Relaxed structures: Ti2CoCuAl4

In Ti2CoCuAl4, every Ti atom was replaced by Nb, Ta or W. Each began in the structure of Ti2CoCuAl4, and the atoms and the lattice relaxed within its symmetry.

Ti2CoCuAl4 (R-3m), relaxed in vdW-DF-cx (SIESTA):
{"group": "R-3m", "cell": {"a": 4.335, "c": 20.796}, "sites": [["Al", "6c", 0, 0, 0.1159], ["Al", "6c", 0, 0, 0.3694], ["Co", "3a", 0, 0, 0], ["Cu", "3b", 0, 0, 0.5], ["Ti", "6c", 0, 0, 0.2397]]}

Nb2CoCuAl4 (R-3m), unstable to distortion according to a learned potential, relaxed in PBEsol (VASP):
{"group": "R-3m", "cell": {"a": 4.391, "c": 20.67}, "sites": [["Al", "6c", 0, 0, 0.1121], ["Al", "6c", 0, 0, 0.3675], ["Co", "3a", 0, 0, 0], ["Cu", "3b", 0, 0, 0.5], ["Nb", "6c", 0, 0, 0.2361]]}

Ta2CoCuAl4 (R-3m), unstable to distortion according to a learned potential, relaxed in PBEsol (VASP):
{"group": "R-3m", "cell": {"a": 4.406, "c": 20.653}, "sites": [["Al", "6c", 0, 0, 0.1124], ["Al", "6c", 0, 0, 0.3692], ["Co", "3a", 0, 0, 0], ["Cu", "3b", 0, 0, 0.5], ["Ta", "6c", 0, 0, 0.2378]]}

W2CoCuAl4 (R-3m), relaxed in PBEsol (VASP):
{"group": "R-3m", "cell": {"a": 4.301, "c": 20.489}, "sites": [["Al", "6c", 0, 0, 0.1166], ["Al", "6c", 0, 0, 0.3705], ["Co", "3a", 0, 0, 0], ["Cu", "3b", 0, 0, 0.5], ["W", "6c", 0, 0, 0.2433]]}

W2CoCuAl4 (R-3m), relaxed in vdW-DF-cx (SIESTA):
{"group": "R-3m", "cell": {"a": 4.318, "c": 20.642}, "sites": [["Al", "6c", 0, 0, 0.1173], ["Al", "6c", 0, 0, 0.3706], ["Co", "3a", 0, 0, 0], ["Cu", "3b", 0, 0, 0.5], ["W", "6c", 0, 0, 0.2437]]}

W2CoCuAl4 (R-3m), held on the lattice of Ti2CoCuAl4, relaxed in r2SCAN (VASP):
{"group": "R-3m", "cell": {"a": 4.333, "c": 20.723}, "sites": [["Al", "6c", 0, 0, 0.1152], ["Al", "6c", 0, 0, 0.3696], ["Co", "3a", 0, 0, 0], ["Cu", "3b", 0, 0, 0.5], ["W", "6c", 0, 0, 0.2419]]}

W2CoCuAl4 (R-3m), held on the lattice of Ti2CoCuAl4, relaxed in PBEsol (VASP):
{"group": "R-3m", "cell": {"a": 4.316, "c": 20.688}, "sites": [["Al", "6c", 0, 0, 0.1168], ["Al", "6c", 0, 0, 0.3703], ["Co", "3a", 0, 0, 0], ["Cu", "3b", 0, 0, 0.5], ["W", "6c", 0, 0, 0.2436]]}
